Relaxed structures: K3Sb

Biaxial strain was applied to K3Sb in the (0001) plane. Positive strain is tensile. The atoms and the rest of the lattice relaxed, so that the only stress is the imposed one.

K3Sb (P63/mmc), -1% biaxial strain in the (0001) plane, relaxed in PBEsol (VASP):
{"group": "P6_3/mmc", "cell": {"a": 5.96, "c": 10.715}, "sites": [["K", "2b", 0, 0, 0.25], ["K", "4f", "1/3", "2/3", 0.582], ["Sb", "2c", "1/3", "2/3", 0.25]]}

K3Sb (P63/mmc), +1% biaxial strain in the (0001) plane, relaxed in PBEsol (VASP):
{"group": "P6_3/mmc", "cell": {"a": 6.081, "c": 10.658}, "sites": [["K", "2b", 0, 0, 0.25], ["K", "4f", "1/3", "2/3", 0.5813], ["Sb", "2c", "1/3", "2/3", 0.25]]}

K3Sb (P63/mmc), +2% biaxial strain in the (0001) plane, relaxed in PBEsol (VASP):
{"group": "P6_3/mmc", "cell": {"a": 6.141, "c": 10.633}, "sites": [["K", "2b", 0, 0, 0.25], ["K", "4f", "1/3", "2/3", 0.5809], ["Sb", "2c", "1/3", "2/3", 0.25]]}

K3Sb (P63/mmc), +2% biaxial strain in the (0001) plane, other dimensions held, relaxed in PBEsol (VASP):
{"group": "P6_3/mmc", "cell": {"a": 6.141, "c": 10.685}, "sites": [["K", "2b", 0, 0, 0.25], ["K", "4f", "1/3", "2/3", 0.5808], ["Sb", "2c", "1/3", "2/3", 0.25]]}
